Relaxed structures: HfO2

In HfO2, one O atom in 16 (3-fold site) was replaced by P, As or Se. All runs used one cell of 24 atoms, in which the atoms and the lattice relaxed.

HfO2 (Pnma), relaxed in HSE06:
{"group": "Pnma", "cell": {"a": 5.533, "b": 3.318, "c": 6.468}, "sites": [["Hf", "4c", 0.2486, 0.25, 0.108], ["O", "4c", 0.0215, 0.75, 0.3408], ["O", "4c", 0.1396, 0.75, 0.9238]]}

P substituting for O (3-fold site) in HfO2 (Pnma), 1 in 16, spin-polarized, relaxed in HSE06:
24
Lattice="-5.6712 3.3426 0.0317 5.6712 3.3426 -0.0317 0.0368 -3.3426 -6.5888" pbc="T T T"
O 0.853 -0.833 -6.15
O 0.853 2.504 -6.15
Hf -1.417 -0.853 -5.901
Hf -1.417 2.525 -5.901
O -2.984 0.836 -5.588
O 2.783 0.836 -5.501
P -0.178 0.836 -4.473
O -0.048 4.178 -4.331
Hf 1.548 -0.896 -4.021
Hf 1.548 2.567 -4.021
O 3.655 2.558 -3.763
O -2.017 2.456 -3.732
O 2.178 0.836 -2.765
O -3.692 0.836 -2.735
Hf -1.334 4.178 -2.68
Hf -1.604 0.836 -2.287
O 0.172 -0.753 -2.228
O 0.172 2.424 -2.228
O 2.965 2.671 -1.06
O -2.706 2.343 -1.029
Hf 1.371 0.836 -0.797
Hf 1.355 4.178 -0.696
O -0.87 4.178 -0.626
O -0.744 0.836 -0.405

P substituting for O (3-fold site) in HfO2 (Pnma), 1 in 16, spin-polarized, relaxed in PBEsol:
24
Lattice="-5.6585 3.3145 0.0279 5.6585 3.3145 -0.0279 0.0323 -3.3145 -6.578" pbc="T T T"
O 0.842 -0.827 -6.142
O 0.842 2.485 -6.142
Hf -1.406 -0.848 -5.875
Hf -1.406 2.506 -5.875
O -2.997 0.829 -5.553
O 2.76 0.829 -5.485
P -0.183 0.829 -4.443
O -0.062 4.143 -4.336
Hf 1.554 -0.892 -4.048
Hf 1.554 2.549 -4.048
O 3.659 2.54 -3.752
O -2 2.432 -3.724
O 2.167 0.829 -2.782
O -3.683 0.829 -2.739
Hf -1.335 4.143 -2.658
Hf -1.605 0.829 -2.277
O 0.177 -0.763 -2.213
O 0.177 2.421 -2.213
O 2.951 2.623 -1.055
O -2.707 2.349 -1.027
Hf 1.376 0.829 -0.817
Hf 1.333 4.143 -0.718
O -0.877 4.143 -0.606
O -0.743 0.829 -0.408

P substituting for O (3-fold site) in HfO2 (Pnma), 1 in 16, spin-polarized, relaxed in r2SCAN:
24
Lattice="-5.6806 3.3399 0.033 5.6806 3.3399 -0.033 0.0383 -3.3399 -6.5906" pbc="T T T"
O 0.857 -0.833 -6.156
O 0.857 2.503 -6.156
Hf -1.412 -0.856 -5.894
Hf -1.412 2.525 -5.894
O -2.994 0.835 -5.58
O 2.783 0.835 -5.504
P -0.176 0.835 -4.465
O -0.058 4.175 -4.34
Hf 1.555 -0.895 -4.034
Hf 1.555 2.565 -4.034
O 3.663 2.552 -3.762
O -2.018 2.457 -3.729
O 2.179 0.835 -2.769
O -3.695 0.835 -2.742
Hf -1.339 4.175 -2.671
Hf -1.609 0.835 -2.286
O 0.178 -0.768 -2.224
O 0.178 2.438 -2.224
O 2.972 2.662 -1.061
O -2.709 2.348 -1.028
Hf 1.377 0.835 -0.8
Hf 1.349 4.175 -0.711
O -0.876 4.175 -0.616
O -0.744 0.835 -0.409

P substituting for O (3-fold site) in HfO2 (Pnma), 1 in 16, spin-polarized, relaxed in r2SCAN+D3(BJ)-ATM:
24
Lattice="-5.6727 3.3311 0.0326 5.6727 3.3311 -0.0326 0.0379 -3.3311 -6.5799" pbc="T T T"
O 0.855 -0.83 -6.147
O 0.855 2.496 -6.147
Hf -1.408 -0.854 -5.881
Hf -1.408 2.52 -5.881
O -2.994 0.833 -5.563
O 2.776 0.833 -5.492
P -0.175 0.833 -4.454
O -0.062 4.164 -4.338
Hf 1.555 -0.894 -4.034
Hf 1.555 2.559 -4.034
O 3.66 2.546 -3.754
O -2.012 2.451 -3.722
O 2.174 0.833 -2.769
O -3.689 0.833 -2.74
Hf -1.338 4.164 -2.663
Hf -1.607 0.833 -2.282
O 0.179 -0.77 -2.217
O 0.179 2.436 -2.217
O 2.966 2.649 -1.059
O -2.706 2.347 -1.027
Hf 1.378 0.833 -0.802
Hf 1.344 4.164 -0.715
O -0.877 4.164 -0.61
O -0.744 0.833 -0.409

As substituting for O (3-fold site) in HfO2 (Pnma), 1 in 16, spin-polarized, relaxed in HSE06:
24
Lattice="-5.714 3.3539 0.0447 5.714 3.3539 -0.0447 0.0514 -3.3539 -6.596" pbc="T T T"
O 0.871 -0.826 -6.169
O 0.871 2.503 -6.169
Hf -1.424 -0.88 -5.914
Hf -1.424 2.557 -5.914
O -3.023 0.838 -5.572
O 2.834 0.838 -5.506
As -0.174 0.838 -4.457
O -0.041 4.192 -4.36
Hf 1.597 -0.915 -4.039
Hf 1.597 2.592 -4.039
O 3.695 2.563 -3.76
O -2.019 2.468 -3.716
O -3.693 0.838 -2.754
O 2.203 0.838 -2.754
Hf -1.319 4.192 -2.691
Hf -1.659 0.838 -2.257
O 0.219 -0.844 -2.211
O 0.219 2.521 -2.211
O 2.979 2.709 -1.063
O -2.735 2.322 -1.018
Hf 1.391 0.838 -0.793
Hf 1.317 4.192 -0.746
O -0.931 4.192 -0.614
O -0.734 0.838 -0.424

As substituting for O (3-fold site) in HfO2 (Pnma), 1 in 16, spin-polarized, relaxed in PBEsol:
24
Lattice="-5.6949 3.3273 0.0378 5.6949 3.3273 -0.0378 0.0434 -3.3273 -6.5882" pbc="T T T"
O 0.855 -0.826 -6.161
O 0.855 2.49 -6.161
Hf -1.417 -0.871 -5.896
Hf -1.417 2.535 -5.896
O -3.027 0.832 -5.55
O 2.801 0.832 -5.495
As -0.176 0.832 -4.438
O -0.05 4.159 -4.354
Hf 1.597 -0.912 -4.062
Hf 1.597 2.576 -4.062
O 3.692 2.547 -3.753
O -2.003 2.444 -3.715
O 2.193 0.832 -2.775
O -3.69 0.832 -2.749
Hf -1.323 4.159 -2.673
Hf -1.65 0.832 -2.251
O 0.211 -0.823 -2.2
O 0.211 2.487 -2.2
O 2.962 2.658 -1.057
O -2.733 2.333 -1.019
Hf 1.388 0.832 -0.819
Hf 1.306 4.159 -0.747
O -0.924 4.159 -0.603
O -0.737 0.832 -0.419

As substituting for O (3-fold site) in HfO2 (Pnma), 1 in 16, spin-polarized, relaxed in r2SCAN:
24
Lattice="-5.7203 3.353 0.0437 5.7203 3.353 -0.0437 0.0504 -3.353 -6.5963" pbc="T T T"
O 0.873 -0.829 -6.173
O 0.873 2.505 -6.173
Hf -1.422 -0.882 -5.908
Hf -1.422 2.558 -5.908
O -3.029 0.838 -5.566
O 2.83 0.838 -5.509
As -0.172 0.838 -4.452
O -0.053 4.191 -4.365
Hf 1.599 -0.915 -4.047
Hf 1.599 2.592 -4.047
O 3.698 2.558 -3.758
O -2.022 2.471 -3.715
O -3.698 0.838 -2.757
O 2.202 0.838 -2.756
Hf -1.327 4.191 -2.682
Hf -1.66 0.838 -2.26
O 0.219 -0.848 -2.209
O 0.219 2.525 -2.209
O 2.985 2.698 -1.063
O -2.735 2.331 -1.019
Hf 1.394 0.838 -0.796
Hf 1.317 4.191 -0.751
O -0.929 4.191 -0.607
O -0.735 0.838 -0.427

As substituting for O (3-fold site) in HfO2 (Pnma), 1 in 16, spin-polarized, relaxed in r2SCAN+D3(BJ)-ATM:
24
Lattice="-5.7088 3.3446 0.0418 5.7088 3.3446 -0.0418 0.0481 -3.3446 -6.5898" pbc="T T T"
O 0.868 -0.828 -6.167
O 0.868 2.5 -6.167
Hf -1.419 -0.878 -5.901
Hf -1.419 2.55 -5.901
O -3.025 0.836 -5.557
O 2.817 0.836 -5.502
As -0.172 0.836 -4.447
O -0.054 4.181 -4.36
Hf 1.596 -0.914 -4.048
Hf 1.596 2.586 -4.048
O 3.692 2.552 -3.754
O -2.017 2.465 -3.713
O -3.693 0.836 -2.753
O 2.198 0.836 -2.759
Hf -1.328 4.181 -2.676
Hf -1.652 0.836 -2.259
O 0.214 -0.837 -2.205
O 0.214 2.509 -2.205
O 2.978 2.685 -1.061
O -2.731 2.332 -1.02
Hf 1.391 0.836 -0.801
Hf 1.316 4.181 -0.748
O -0.925 4.181 -0.605
O -0.737 0.836 -0.423

Se substituting for O (3-fold site) in HfO2 (Pnma), 1 in 16, relaxed in HSE06:
24
Lattice="-5.7869 3.3924 0.0723 5.7869 3.3924 -0.0723 0.0845 -3.3924 -6.4737" pbc="T T T"
O 0.915 -0.854 -6.055
O 0.915 2.55 -6.055
Hf -1.364 -0.927 -5.776
Hf -1.364 2.623 -5.776
O -3.034 0.848 -5.419
O 2.852 0.848 -5.432
O -0.183 4.241 -4.404
Se -0.175 0.848 -4.213
Hf 1.671 -0.895 -3.994
Hf 1.671 2.591 -3.994
O 3.734 2.54 -3.712
O -2.053 2.548 -3.639
O -3.704 0.848 -2.78
O 2.193 0.848 -2.689
Hf -1.298 4.241 -2.614
Hf -1.74 0.848 -2.24
O 0.296 2.749 -2.181
O -5.491 2.34 -2.109
O 3.046 2.756 -1.054
O -2.741 2.332 -0.981
Hf 1.314 4.241 -0.776
Hf 1.437 0.848 -0.725
O -0.715 0.848 -0.485
O -0.956 4.241 -0.508

Se substituting for O (3-fold site) in HfO2 (Pnma), 1 in 16, relaxed in PBEsol:
24
Lattice="-5.74 3.3579 0.059 5.74 3.3579 -0.059 0.0686 -3.3579 -6.4966" pbc="T T T"
O 0.89 -0.849 -6.078
O 0.89 2.527 -6.078
Hf -1.373 -0.903 -5.797
Hf -1.373 2.582 -5.797
O 2.819 0.839 -5.464
O -3.019 0.839 -5.441
O -0.126 4.197 -4.37
Se -0.18 0.839 -4.239
Hf 1.64 -0.903 -4.023
Hf 1.64 2.582 -4.023
O -2.036 2.523 -3.669
O 3.704 2.514 -3.728
O -3.682 0.839 -2.763
O 2.164 0.839 -2.729
Hf -1.317 4.197 -2.606
Hf -1.7 0.839 -2.243
O 0.266 2.667 -2.171
O -5.474 2.37 -2.112
O 3.015 2.686 -1.06
O -2.725 2.351 -1.001
Hf 1.42 0.839 -0.765
Hf 1.302 4.197 -0.772
O -0.725 0.839 -0.46
O -0.939 4.197 -0.511

Se substituting for O (3-fold site) in HfO2 (Pnma), 1 in 16, relaxed in r2SCAN:
24
Lattice="-5.776 3.3894 0.0656 5.776 3.3894 -0.0656 0.0766 -3.3894 -6.4937" pbc="T T T"
O 0.908 -0.854 -6.075
O 0.908 2.549 -6.075
Hf -1.374 -0.921 -5.798
Hf -1.374 2.615 -5.798
O 2.846 0.847 -5.461
O -3.032 0.847 -5.441
O -0.156 4.237 -4.393
Se -0.178 0.847 -4.234
Hf 1.654 -0.903 -4.005
Hf 1.654 2.597 -4.005
O 3.72 2.532 -3.725
O -2.056 2.552 -3.659
O -3.697 0.847 -2.778
O 2.18 0.847 -2.702
Hf -1.313 4.237 -2.614
Hf -1.723 0.847 -2.249
O 0.283 2.729 -2.18
O -5.493 2.355 -2.114
O 3.044 2.736 -1.06
O -2.732 2.348 -0.995
Hf 1.311 4.237 -0.776
Hf 1.432 0.847 -0.734
O -0.719 0.847 -0.478
O -0.95 4.237 -0.511

Se substituting for O (3-fold site) in HfO2 (Pnma), 1 in 16, relaxed in r2SCAN+D3(BJ)-ATM:
24
Lattice="-5.7565 3.3779 0.0609 5.7565 3.3779 -0.0609 0.071 -3.3779 -6.4937" pbc="T T T"
O 0.9 -0.852 -6.076
O 0.9 2.541 -6.076
Hf -1.376 -0.914 -5.799
Hf -1.376 2.603 -5.799
O 2.833 0.844 -5.463
O -3.025 0.844 -5.44
O -0.141 4.222 -4.38
Se -0.18 0.844 -4.239
Hf 1.642 -0.905 -4.007
Hf 1.642 2.594 -4.007
O -2.05 2.544 -3.664
O 3.706 2.523 -3.725
O -3.686 0.844 -2.771
O 2.169 0.844 -2.709
Hf -1.318 4.222 -2.61
Hf -1.709 0.844 -2.25
O 0.273 2.705 -2.175
O -5.483 2.362 -2.114
O 3.032 2.715 -1.061
O -2.724 2.352 -1
Hf 1.306 4.222 -0.773
Hf 1.427 0.844 -0.742
O -0.721 0.844 -0.472
O -0.945 4.222 -0.511
